In5NSb4 (Cmmm)

In5NSb4 was derived from In5AsSb4 (Cmmm; itself made from InSb by substitution) by replacing As by N.

Method
Structure relaxed by r2SCAN in the program VASP. Relaxed separately: PBEsol (VASP) and the machine-learned potential PET-OMAD-S.

Computing times, on virtual CPUs of a shared Intel Xeon server
Method | k-points | One run
r2SCAN (VASP) | 8×6×6 | 2.9 min on 16 CPUs
PBEsol (VASP) | 8×6×6 | 3.7 min on 6 CPUs
MS-PBEl (VASP) | 8×6×6 | 6 min on 6 CPUs
PET-OMAD-S | n/a | under 1 s on 1 CPU
One run is the wall time to compute the 10-atom cell from scratch, at fixed geometry with those k-points, plus any analysis of its bands, orbitals and charges, which differs between methods.

The cell's proportions changed by 39% as it relaxed. A machine-learned potential finds that this structure, once disturbed, distorts and gains at least 98 meV per atom. The density of states is a broadened average over interpolated bands, and can be 20% or more from the value at the Fermi level itself. The k-mesh alone can make changes of about 3% in the density of states, so its trend here is hardly resolved.

Structure
The crystal is orthorhombic (Cmmm). Its primitive cell in extended XYZ format, in Å:
10
Lattice="0 0 -3.2303 -6.0702 0 0 -3.0351 13.3851 0" pbc="T T T"
N 0 0 -1.615
In -6.07 1.545 0
In -3.035 6.269 0
In -6.07 7.116 0
In -3.035 11.84 0
In -3.035 0 0
Sb -3.035 3.399 -1.615
Sb -6.07 4.13 -1.615
Sb -3.035 9.256 -1.615
Sb -6.07 9.987 -1.615

Properties
Method | Formation energy (eV/atom) | Volume per atom (Å³) | Density of states at E_F (states/eV per atom)
r2SCAN | 0.243 | 26.25 | 0.44
PBEsol | 0.218 | 24.78 | 0.47
PET-OMAD-S | 0.220 | 24.60 | n/a

It has no band gap in r2SCAN, and the states at the Fermi level are mainly Sb p and In p.

Stability
At 0 K, PET-OMAD-S finds it unstable, with imaginary vibration at the zone centre (down to 130i cm⁻¹). In r2SCAN it is unstable against its elements.